Computed properties of Hf3S4 (C2/m)

The starting structure is that of Ti3Te4 (C2/m), with Te replaced by S and Ti replaced by Hf.

Structure relaxed by PBEsol in the program VASP. Relaxed separately: the machine-learned potential PET-MAD-S 1.6.

Computing times, on virtual CPUs of a shared server
Method | k-points | One run
PBEsol (VASP) | 11×7×11 | 5.2 min on 2 CPUs
PET-MAD-S 1.6 | n/a | under 1 s on 1 CPU
One run is the wall time to compute the 7-atom cell from scratch, at fixed geometry with those k-points, plus any analysis of its bands, orbitals and charges, which differs between methods.

The density of states is a broadened average over interpolated bands, and can be 20% or more from the value at the Fermi level itself. The formation energy's elemental references include the S8 molecule.

data_Hf3S4
_symmetry_space_group_name_H-M 'C2/m'
_symmetry_Int_Tables_number 12
_cell_length_a 13.795
_cell_length_b 3.425
_cell_length_c 6.077
_cell_angle_alpha 90
_cell_angle_beta 112.69
_cell_angle_gamma 90
loop_
_atom_site_label
_atom_site_fract_x
_atom_site_fract_y
_atom_site_fract_z
S1 0.6133 0 0.2998
S2 0.1341 0 0.8144
Hf1 0 0 0
Hf2 0.2503 0 0.2721

At 0 K, PET-MAD-S 1.6 finds no imaginary vibration in a supercell of 56 atoms.

Formation energy (eV/atom): PBEsol gives −1.572, PET-MAD-S 1.6 gives −1.677
Volume per atom (Å³): PBEsol gives 18.92, PET-MAD-S 1.6 gives 19.37
Bulk modulus (GPa): PET-MAD-S 1.6 gives 101
Density of states at E_F (states/eV per atom): PBEsol gives 0.36

It has no band gap in PBEsol, and the states at the Fermi level are mainly Hf d.